Relaxed structures: IrCo5Ag2

A uniaxial stress strained IrCo5Ag2 along [001]. Positive strain is tensile. Indices refer to the conventional cell of the ordered crystal (Amm2). On the hexagonal axes of the simpler crystal in which Ag and Co aren't told apart, [001] is of the type <10-10>. The atoms and the rest of the lattice relaxed, so that the only stress is the imposed one.

IrCo5Ag2 (Amm2), spin-polarized, relaxed in PBEsol:
{"group": "Amm2", "cell": {"a": 4.197, "b": 5.428, "c": 8.879}, "sites": [["Ag", "2a", 0, 0, 0.3555], ["Ag", "2b", 0.5, 0, 0.6481], ["Co", "2a", 0, 0, 0.8357], ["Co", "4d", 0, 0.2207, 0.0872], ["Co", "4e", 0.5, 0.2192, 0.9101], ["Ir", "2b", 0.5, 0, 0.1663]]}

IrCo5Ag2 (Amm2), -1% uniaxial strain along [001], spin-polarized, relaxed in PBEsol:
{"group": "Amm2", "cell": {"a": 4.195, "b": 5.474, "c": 8.79}, "sites": [["Ag", "2a", 0, 0, 0.3587], ["Ag", "2b", 0.5, 0, 0.6447], ["Co", "2a", 0, 0, 0.8345], ["Co", "4d", 0, 0.2185, 0.0892], ["Co", "4e", 0.5, 0.2167, 0.9084], ["Ir", "2b", 0.5, 0, 0.167]]}

IrCo5Ag2 (Amm2), -1% uniaxial strain along [001], spin-polarized, relaxed in r2SCAN:
{"group": "Amm2", "cell": {"a": 4.281, "b": 5.455, "c": 8.947}, "sites": [["Ag", "2a", 0, 0, 0.3512], ["Ag", "2b", 0.5, 0, 0.6513], ["Co", "2a", 0, 0, 0.8415], ["Co", "4d", 0, 0.223, 0.0855], ["Co", "4e", 0.5, 0.2236, 0.9112], ["Ir", "2b", 0.5, 0, 0.1627]]}

IrCo5Ag2 (Amm2), -0.5% uniaxial strain along [001], spin-polarized, relaxed in PBEsol:
{"group": "Amm2", "cell": {"a": 4.196, "b": 5.45, "c": 8.835}, "sites": [["Ag", "2a", 0, 0, 0.3571], ["Ag", "2b", 0.5, 0, 0.6464], ["Co", "2a", 0, 0, 0.8351], ["Co", "4d", 0, 0.2196, 0.0882], ["Co", "4e", 0.5, 0.218, 0.9092], ["Ir", "2b", 0.5, 0, 0.1666]]}

IrCo5Ag2 (Amm2), -0.5% uniaxial strain along [001], spin-polarized, relaxed in r2SCAN:
{"group": "Amm2", "cell": {"a": 4.281, "b": 5.434, "c": 8.992}, "sites": [["Ag", "2a", 0, 0, 0.3497], ["Ag", "2b", 0.5, 0, 0.6528], ["Co", "2a", 0, 0, 0.8419], ["Co", "4d", 0, 0.2241, 0.0846], ["Co", "4e", 0.5, 0.2249, 0.912], ["Ir", "2b", 0.5, 0, 0.1625]]}

IrCo5Ag2 (Amm2), +0.5% uniaxial strain along [001], spin-polarized, relaxed in PBEsol:
{"group": "Amm2", "cell": {"a": 4.196, "b": 5.408, "c": 8.924}, "sites": [["Ag", "2a", 0, 0, 0.3539], ["Ag", "2b", 0.5, 0, 0.6497], ["Co", "2a", 0, 0, 0.8364], ["Co", "4d", 0, 0.2218, 0.0862], ["Co", "4e", 0.5, 0.2205, 0.9109], ["Ir", "2b", 0.5, 0, 0.1658]]}

IrCo5Ag2 (Amm2), +0.5% uniaxial strain along [001], spin-polarized, relaxed in r2SCAN:
{"group": "Amm2", "cell": {"a": 4.278, "b": 5.399, "c": 9.083}, "sites": [["Ag", "2a", 0, 0, 0.3469], ["Ag", "2b", 0.5, 0, 0.6558], ["Co", "2a", 0, 0, 0.8428], ["Co", "4d", 0, 0.226, 0.0829], ["Co", "4e", 0.5, 0.2272, 0.9134], ["Ir", "2b", 0.5, 0, 0.1619]]}

IrCo5Ag2 (Amm2), +1% uniaxial strain along [001], spin-polarized, relaxed in PBEsol:
{"group": "Amm2", "cell": {"a": 4.195, "b": 5.389, "c": 8.968}, "sites": [["Ag", "2a", 0, 0, 0.3525], ["Ag", "2b", 0.5, 0, 0.6513], ["Co", "2a", 0, 0, 0.8371], ["Co", "4d", 0, 0.2228, 0.0852], ["Co", "4e", 0.5, 0.2217, 0.9116], ["Ir", "2b", 0.5, 0, 0.1654]]}

IrCo5Ag2 (Amm2), +1% uniaxial strain along [001], spin-polarized, relaxed in r2SCAN:
{"group": "Amm2", "cell": {"a": 4.276, "b": 5.383, "c": 9.128}, "sites": [["Ag", "2a", 0, 0, 0.3455], ["Ag", "2b", 0.5, 0, 0.6572], ["Co", "2a", 0, 0, 0.8434], ["Co", "4d", 0, 0.227, 0.0821], ["Co", "4e", 0.5, 0.2283, 0.9141], ["Ir", "2b", 0.5, 0, 0.1616]]}

IrCo5Ag2 (Amm2), +1% uniaxial strain along [001], other dimensions held, spin-polarized, relaxed in PBEsol:
{"group": "Amm2", "cell": {"a": 4.196, "b": 5.428, "c": 8.968}, "sites": [["Ag", "2a", 0, 0, 0.3539], ["Ag", "2b", 0.5, 0, 0.6499], ["Co", "2a", 0, 0, 0.8369], ["Co", "4d", 0, 0.221, 0.0857], ["Co", "4e", 0.5, 0.2199, 0.9111], ["Ir", "2b", 0.5, 0, 0.1658]]}

IrCo5Ag2 (Amm2), +1% uniaxial strain along [001], other dimensions held, spin-polarized, relaxed in r2SCAN:
{"group": "Amm2", "cell": {"a": 4.281, "b": 5.415, "c": 9.128}, "sites": [["Ag", "2a", 0, 0, 0.3465], ["Ag", "2b", 0.5, 0, 0.6562], ["Co", "2a", 0, 0, 0.8434], ["Co", "4d", 0, 0.2255, 0.0824], ["Co", "4e", 0.5, 0.227, 0.9137], ["Ir", "2b", 0.5, 0, 0.1617]]}
